Relaxed structures: LaIrSi

In LaIrSi, every Ir atom was replaced by Ru or Rh. Each began in the structure of LaIrSi, and the atoms and the lattice relaxed within its symmetry.

LaIrSi (P4/nmm), relaxed in PBEsol (VASP):
{"group": "P4/nmm", "origin": 2, "cell": {"a": 4.081, "c": 7.427}, "sites": [["Ir", "2a", 0.25, 0.75, 0], ["La", "2c", 0.25, 0.25, 0.6748], ["Si", "2c", 0.25, 0.25, 0.1803]]}

LaIrSi (P4/nmm), relaxed in BEEF-vdW (VASP):
{"group": "P4/nmm", "origin": 2, "cell": {"a": 4.128, "c": 7.552}, "sites": [["Ir", "2a", 0.25, 0.75, 0], ["La", "2c", 0.25, 0.25, 0.6758], ["Si", "2c", 0.25, 0.25, 0.1791]]}

LaIrSi (P4/nmm), relaxed in vdW-DF-cx (SIESTA):
{"group": "P4/nmm", "origin": 2, "cell": {"a": 4.107, "c": 7.392}, "sites": [["Ir", "2a", 0.25, 0.75, 0], ["La", "2c", 0.25, 0.25, 0.6723], ["Si", "2c", 0.25, 0.25, 0.1841]]}

LaRuSi (P4/nmm), relaxed in r2SCAN (VASP):
{"group": "P4/nmm", "origin": 2, "cell": {"a": 4.248, "c": 7.179}, "sites": [["La", "2c", 0.25, 0.25, 0.6868], ["Ru", "2a", 0.25, 0.75, 0], ["Si", "2c", 0.25, 0.25, 0.1634]]}

LaRuSi (P4/nmm), relaxed in BEEF-vdW (VASP):
{"group": "P4/nmm", "origin": 2, "cell": {"a": 4.266, "c": 7.09}, "sites": [["La", "2c", 0.25, 0.25, 0.68], ["Ru", "2a", 0.25, 0.75, 0], ["Si", "2c", 0.25, 0.25, 0.1689]]}

LaRuSi (P4/nmm), relaxed in vdW-DF-cx (SIESTA):
{"group": "P4/nmm", "origin": 2, "cell": {"a": 4.237, "c": 7.01}, "sites": [["La", "2c", 0.25, 0.25, 0.6794], ["Ru", "2a", 0.25, 0.75, 0], ["Si", "2c", 0.25, 0.25, 0.1733]]}

LaRhSi (P4/nmm), relaxed in r2SCAN (VASP):
{"group": "P4/nmm", "origin": 2, "cell": {"a": 4.079, "c": 7.928}, "sites": [["La", "2c", 0.25, 0.25, 0.6888], ["Rh", "2a", 0.25, 0.75, 0], ["Si", "2c", 0.25, 0.25, 0.1658]]}

LaRhSi (P4/nmm), relaxed in PBEsol (VASP):
{"group": "P4/nmm", "origin": 2, "cell": {"a": 4.068, "c": 7.412}, "sites": [["La", "2c", 0.25, 0.25, 0.6737], ["Rh", "2a", 0.25, 0.75, 0], ["Si", "2c", 0.25, 0.25, 0.1784]]}

LaRhSi (P4/nmm), relaxed in BEEF-vdW (VASP):
{"group": "P4/nmm", "origin": 2, "cell": {"a": 4.138, "c": 7.469}, "sites": [["La", "2c", 0.25, 0.25, 0.6743], ["Rh", "2a", 0.25, 0.75, 0], ["Si", "2c", 0.25, 0.25, 0.1797]]}

LaRhSi (P4/nmm), relaxed in vdW-DF-cx (SIESTA) (doubtful: it relaxed to a cell whose proportions differ from the given one's by over 8%):
{"group": "P4/nmm", "origin": 2, "cell": {"a": 4.115, "c": 7.317}, "sites": [["La", "2c", 0.25, 0.25, 0.6713], ["Rh", "2a", 0.25, 0.75, 0], ["Si", "2c", 0.25, 0.25, 0.1836]]}
